Crystal record: Cs2AcLaSe4 (P2/m)

This crystal was built from K2AcLaS4 (P2/m) by replacing S by Se, then replacing K by Cs.

r2SCAN: meta-GGA DFT (our DFT code), gave the structure
HSE06: hybrid DFT (our DFT code), relaxed for itself
PBEsol: plane-wave DFT (our DFT code), relaxed for itself
SevenNet-l3i5: machine-learned potential, relaxed for itself

Computing times, on virtual CPUs of a shared AMD EPYC server
Method | k-points | One run
r2SCAN (our DFT code) | 3×6×3 | 73 s on 1 CPU
PBEsol (our DFT code) | 3×6×3 | 65 s on 1 CPU
SCAN+rVV10 (VASP) | 3×6×3 | not given
r2SCAN+SOC (our DFT code) | 3×6×3 | 93 s on 2 CPUs
DSH (VASP) | 2×3×2 | not given
HSE06 (our DFT code) | 3×5×3 | 62 s on 4 CPUs
SevenNet-l3i5 | n/a | under 1 s on 1 CPU
One run is the wall time to compute the 8-atom cell from scratch, at fixed geometry with those k-points, plus any analysis of its bands, orbitals and charges, which differs between methods. One run of DSH (VASP) leaves out the run for its permittivity. Semilocal runs correct the energies, forces and stresses of HSE06 (our DFT code) for a coarse k-mesh, and a single run's time leaves them out.

Spin-orbit coupling is left out of the properties listed below, though the crystal holds Ac. The HSE06 k-mesh is coarse, which can put its gap about 0.05 eV off.

{"space_group": "P2/m (No. 10)", "abc_angstrom": [7.896, 4.558, 8.797], "angles": [90, 107.4, 90], "sites": [["Se", "2m", 0.2243, 0, 0.6924], ["Se", "2n", 0.2613, 0.5, 0.3042], ["Cs", "1a", 0, 0, 0], ["Cs", "1e", 0.5, 0.5, 0], ["La", "1f", 0, 0.5, 0.5], ["Ac", "1g", 0.5, 0, 0.5]]}

Cs has 6 Se at 3.65 to 3.71 Å; La has 6 Se at 3.06 to 3.07 Å; Ac has 6 Se at 3.13 Å.

At 0 K, r2SCAN finds no imaginary vibration at the zone centre.

Property | r2SCAN | HSE06 | PBEsol | SevenNet-l3i5
Band gap (eV) | 2.65 | 3.06 | 2.15 | n/a
Formation energy (eV/atom) | −2.098 | −2.012 | −1.787 | −1.816
Volume per atom (Å³) | 37.77 | 37.63 | 36.13 | 38.11
Mean static permittivity | 11.7 | n/a | 12.7 | n/a
Bulk modulus (GPa) | n/a | 32 | 33 | 27
Harmonic-mean hole mass (m_e) | n/a | 0.62 | n/a | n/a
Long-wavelength refractive index | 2.15 | n/a | 2.30 | n/a
Shear modulus (GPa) | n/a | 18 | 18 | 14

In r2SCAN the valence edge is mainly Se p; the conduction edge is mainly La d and Ac d. The hybrid DSH in the program VASP disagrees on the band gap, giving 3.83 eV.